Relaxed structures: MgCd2S3

Films of MgCd2S3 with (100) faces were cut to different thicknesses. Each has the bulk's composition, and bare surfaces. Indices refer to the conventional cell of the ordered crystal (Cmc21). On the hexagonal axes of the simpler crystal in which Mg and Cd aren't told apart, (100) is of the type {11-20}. The in-plane lattice was held at the bulk's, and all atoms relaxed.

MgCd2S3 (Cmc21), relaxed in r2SCAN+D3(BJ):
{"group": "Cmc2_1", "cell": {"a": 12.272, "b": 7.086, "c": 6.64}, "sites": [["Cd", "8b", 0.1651, 0.3311, 0.4988], ["Mg", "4a", 0, 0.1644, 0.9996], ["S", "4a", 0, 0.1557, 0.3665], ["S", "8b", 0.1617, 0.329, 0.8813]]}

The (100) surface of MgCd2S3 (Cmc21), 6.1 Å film, relaxed in HSE06:
12
Lattice="6.6784 0 0 0 7.1307 0 0 0 17.0539" pbc="T T F"
S 5.842 1.362 6.424
S 2.502 5.769 6.424
Cd 3.485 0.848 6.827
Cd 0.146 6.283 6.827
S 2.362 2.378 8.527
Mg 6.542 2.423 8.527
Mg 3.203 4.708 8.527
S 5.701 4.753 8.527
Cd 3.485 0.848 10.227
Cd 0.146 6.283 10.227
S 5.842 1.362 10.63
S 2.502 5.769 10.63

The (100) surface of MgCd2S3 (Cmc21), 6.1 Å film, relaxed in PBEsol:
12
Lattice="6.6344 0 0 0 7.0725 0 0 0 17.0539" pbc="T T F"
S 5.796 1.368 6.411
S 2.479 5.704 6.411
Cd 3.479 0.803 6.872
Cd 0.162 6.27 6.872
S 2.341 2.34 8.527
Mg 6.483 2.402 8.527
Mg 3.166 4.67 8.527
S 5.659 4.733 8.527
Cd 3.479 0.803 10.182
Cd 0.162 6.27 10.182
S 5.796 1.368 10.643
S 2.479 5.704 10.643

The (100) surface of MgCd2S3 (Cmc21), 6.1 Å film, relaxed in r2SCAN:
12
Lattice="6.6735 0 0 0 7.1233 0 0 0 17.0539" pbc="T T F"
S 5.837 1.375 6.422
S 2.5 5.749 6.422
Cd 3.489 0.828 6.845
Cd 0.152 6.295 6.845
S 2.352 2.37 8.527
Mg 6.534 2.43 8.527
Mg 3.198 4.693 8.527
S 5.688 4.753 8.527
Cd 3.489 0.828 10.209
Cd 0.152 6.295 10.209
S 5.837 1.375 10.632
S 2.5 5.749 10.632

The (100) surface of MgCd2S3 (Cmc21), 6.1 Å film, relaxed in r2SCAN+D3(BJ):
12
Lattice="6.6404 0 0 0 7.0862 0 0 0 17.0539" pbc="T T F"
S 5.812 1.382 6.415
S 2.492 5.704 6.415
Cd 3.471 0.823 6.84
Cd 0.151 6.264 6.84
S 2.337 2.351 8.527
Mg 6.497 2.42 8.527
Mg 3.177 4.667 8.527
S 5.658 4.736 8.527
Cd 3.471 0.823 10.214
Cd 0.151 6.264 10.214
S 5.812 1.382 10.638
S 2.492 5.704 10.638

The (100) surface of MgCd2S3 (Cmc21), 12.2 Å film, relaxed in HSE06:
24
Lattice="6.6784 0 0 0 7.1307 0 0 0 23.1783" pbc="T T F"
S 5.893 1.329 6.382
S 2.554 5.802 6.382
Cd 3.554 0.846 6.903
Cd 0.215 6.285 6.903
Mg 6.614 2.417 8.42
Mg 3.275 4.713 8.42
S 2.406 2.417 8.514
S 5.745 4.713 8.514
S 5.826 1.23 10.456
S 2.487 5.9 10.456
Cd 3.265 1.202 10.598
Cd 6.604 5.928 10.598
Cd 6.604 2.363 12.581
Cd 3.265 4.768 12.581
S 2.487 2.335 12.723
S 5.826 4.796 12.723
S 5.745 1.148 14.665
S 2.406 5.983 14.665
Mg 3.275 1.148 14.758
Mg 6.614 5.983 14.758
Cd 0.215 2.719 16.275
Cd 3.554 4.411 16.275
S 2.554 2.236 16.796
S 5.893 4.895 16.796

The (100) surface of MgCd2S3 (Cmc21), 12.2 Å film, relaxed in PBEsol:
24
Lattice="6.6344 0 0 0 7.0725 0 0 0 23.1783" pbc="T T F"
S 5.854 1.325 6.396
S 2.536 5.747 6.396
Cd 3.552 0.808 6.978
Cd 0.235 6.264 6.978
Mg 6.564 2.394 8.446
Mg 3.247 4.678 8.446
S 2.393 2.383 8.542
S 5.71 4.689 8.542
S 5.773 1.214 10.473
S 2.456 5.858 10.473
Cd 3.239 1.189 10.612
Cd 6.556 5.883 10.612
Cd 6.556 2.347 12.567
Cd 3.239 4.726 12.567
S 2.456 2.322 12.705
S 5.773 4.75 12.705
S 5.71 1.153 14.636
S 2.393 5.92 14.636
Mg 3.247 1.142 14.732
Mg 6.564 5.931 14.732
Cd 0.235 2.728 16.2
Cd 3.552 4.344 16.2
S 2.536 2.211 16.782
S 5.854 4.862 16.782

The (100) surface of MgCd2S3 (Cmc21), 12.2 Å film, relaxed in r2SCAN:
24
Lattice="6.6735 0 0 0 7.1233 0 0 0 23.1783" pbc="T T F"
S 5.89 1.337 6.382
S 2.554 5.786 6.382
Cd 3.561 0.829 6.93
Cd 0.224 6.294 6.93
Mg 6.609 2.421 8.422
Mg 3.272 4.703 8.422
S 2.4 2.413 8.522
S 5.736 4.71 8.522
S 5.818 1.231 10.451
S 2.482 5.893 10.451
Cd 3.259 1.2 10.604
Cd 6.596 5.924 10.604
Cd 6.596 2.362 12.574
Cd 3.259 4.761 12.574
S 2.482 2.331 12.728
S 5.818 4.792 12.728
S 5.736 1.149 14.656
S 2.4 5.975 14.656
Mg 3.272 1.141 14.757
Mg 6.609 5.982 14.757
Cd 0.224 2.733 16.248
Cd 3.561 4.391 16.248
S 2.554 2.225 16.796
S 5.89 4.899 16.796

The (100) surface of MgCd2S3 (Cmc21), 12.2 Å film, relaxed in r2SCAN+D3(BJ):
24
Lattice="6.6404 0 0 0 7.0862 0 0 0 23.1783" pbc="T T F"
S 5.866 1.342 6.386
S 2.546 5.745 6.386
Cd 3.544 0.823 6.945
Cd 0.223 6.263 6.945
Mg 6.573 2.41 8.43
Mg 3.253 4.676 8.43
S 2.386 2.397 8.538
S 5.706 4.69 8.538
S 5.789 1.227 10.45
S 2.469 5.859 10.45
Cd 3.242 1.192 10.614
Cd 6.563 5.894 10.614
Cd 6.563 2.351 12.565
Cd 3.242 4.735 12.565
S 2.469 2.316 12.728
S 5.789 4.77 12.728
S 5.706 1.147 14.64
S 2.386 5.94 14.64
Mg 3.253 1.133 14.749
Mg 6.573 5.953 14.749
Cd 0.223 2.72 16.234
Cd 3.544 4.367 16.234
S 2.546 2.201 16.792
S 5.866 4.885 16.792

The (100) surface of MgCd2S3 (Cmc21), 18.4 Å film, relaxed in HSE06:
36
Lattice="6.6784 0 0 0 7.1307 0 0 0 29.3028" pbc="T T F"
S 5.917 1.331 6.36
S 2.578 5.8 6.36
Cd 3.576 0.847 6.869
Cd 0.237 6.284 6.869
Mg 6.634 2.414 8.403
Mg 3.295 4.716 8.403
S 2.427 2.419 8.477
S 5.766 4.712 8.477
S 5.852 1.234 10.446
S 2.512 5.897 10.446
Cd 3.291 1.198 10.55
Cd 6.631 5.933 10.55
Cd 6.62 2.357 12.597
Cd 3.281 4.774 12.597
S 2.497 2.349 12.662
S 5.837 4.782 12.662
S 5.749 1.117 14.651
Mg 3.294 1.168 14.651
S 2.41 6.013 14.651
Mg 6.633 5.962 14.651
S 2.497 2.349 16.641
S 5.837 4.782 16.641
Cd 6.62 2.357 16.706
Cd 3.281 4.774 16.706
Cd 3.291 1.198 18.752
Cd 6.631 5.933 18.752
S 5.852 1.234 18.857
S 2.512 5.897 18.857
S 2.427 2.419 20.825
S 5.766 4.712 20.825
Mg 6.634 2.414 20.9
Mg 3.295 4.716 20.9
Cd 3.576 0.847 22.434
Cd 0.237 6.284 22.434
S 5.917 1.331 22.943
S 2.578 5.8 22.943

The (100) surface of MgCd2S3 (Cmc21), 18.4 Å film, relaxed in PBEsol:
36
Lattice="6.6344 0 0 0 7.0725 0 0 0 29.3028" pbc="T T F"
S 5.879 1.328 6.4
S 2.562 5.744 6.4
Cd 3.577 0.808 6.969
Cd 0.26 6.265 6.969
S 2.415 2.385 8.53
Mg 6.586 2.391 8.456
Mg 3.268 4.682 8.456
S 5.732 4.687 8.53
S 5.801 1.217 10.491
S 2.484 5.855 10.491
Cd 3.267 1.185 10.588
Cd 6.584 5.887 10.588
Cd 6.575 2.339 12.609
Cd 3.257 4.733 12.609
S 2.469 2.337 12.668
S 5.786 4.735 12.668
S 5.719 1.122 14.651
Mg 3.271 1.163 14.651
Mg 6.588 5.91 14.651
S 2.402 5.951 14.651
S 2.469 2.337 16.635
S 5.786 4.735 16.635
Cd 6.575 2.339 16.693
Cd 3.257 4.733 16.693
Cd 3.267 1.185 18.715
Cd 6.584 5.887 18.715
S 5.801 1.217 18.812
S 2.484 5.855 18.812
S 2.415 2.385 20.773
Mg 6.586 2.391 20.847
Mg 3.268 4.682 20.847
S 5.732 4.687 20.773
Cd 3.577 0.808 22.333
Cd 0.26 6.265 22.333
S 5.879 1.328 22.903
S 2.562 5.744 22.903

The (100) surface of MgCd2S3 (Cmc21), 18.4 Å film, relaxed in r2SCAN:
36
Lattice="6.6735 0 0 0 7.1233 0 0 0 29.3028" pbc="T T F"
S 5.915 1.339 6.364
S 2.578 5.784 6.364
Cd 3.584 0.83 6.898
Cd 0.247 6.294 6.898
Mg 6.63 2.417 8.409
Mg 3.293 4.706 8.409
S 2.422 2.415 8.487
S 5.758 4.709 8.487
S 5.846 1.235 10.446
S 2.509 5.889 10.446
Cd 3.287 1.195 10.558
Cd 6.624 5.929 10.558
Cd 6.612 2.354 12.597
Cd 3.275 4.769 12.597
S 2.493 2.346 12.666
S 5.83 4.778 12.666
S 5.742 1.116 14.651
Mg 3.291 1.166 14.651
S 2.405 6.008 14.651
Mg 6.628 5.957 14.651
S 2.493 2.346 16.636
S 5.83 4.778 16.636
Cd 6.612 2.354 16.706
Cd 3.275 4.769 16.706
Cd 3.287 1.195 18.745
Cd 6.624 5.929 18.745
S 5.846 1.235 18.856
S 2.509 5.889 18.856
S 2.422 2.415 20.815
S 5.758 4.709 20.815
Mg 6.63 2.417 20.894
Mg 3.293 4.706 20.894
Cd 3.584 0.83 22.405
Cd 0.247 6.294 22.405
S 5.915 1.339 22.939
S 2.578 5.784 22.939

The (100) surface of MgCd2S3 (Cmc21), 18.4 Å film, relaxed in r2SCAN+D3(BJ):
36
Lattice="6.6404 0 0 0 7.0862 0 0 0 29.3028" pbc="T T F"
S 5.891 1.344 6.384
S 2.571 5.742 6.384
Cd 3.567 0.824 6.927
Cd 0.247 6.262 6.927
Mg 6.595 2.406 8.434
Mg 3.274 4.68 8.434
S 2.408 2.399 8.517
S 5.728 4.687 8.517
S 5.818 1.231 10.463
S 2.498 5.855 10.463
Cd 3.271 1.187 10.58
Cd 6.592 5.899 10.58
Cd 6.578 2.341 12.607
Cd 3.258 4.745 12.607
S 2.48 2.333 12.678
S 5.8 4.753 12.678
S 5.711 1.109 14.651
Mg 3.274 1.159 14.651
Mg 6.594 5.927 14.651
S 2.391 5.977 14.651
S 2.48 2.333 16.625
S 5.8 4.753 16.625
Cd 6.578 2.341 16.696
Cd 3.258 4.745 16.696
Cd 3.271 1.187 18.723
Cd 6.592 5.899 18.723
S 5.818 1.231 18.84
S 2.498 5.855 18.84
S 2.408 2.399 20.786
S 5.728 4.687 20.786
Mg 6.595 2.406 20.869
Mg 3.274 4.68 20.869
Cd 3.567 0.824 22.376
Cd 0.247 6.262 22.376
S 5.891 1.344 22.919
S 2.571 5.742 22.919
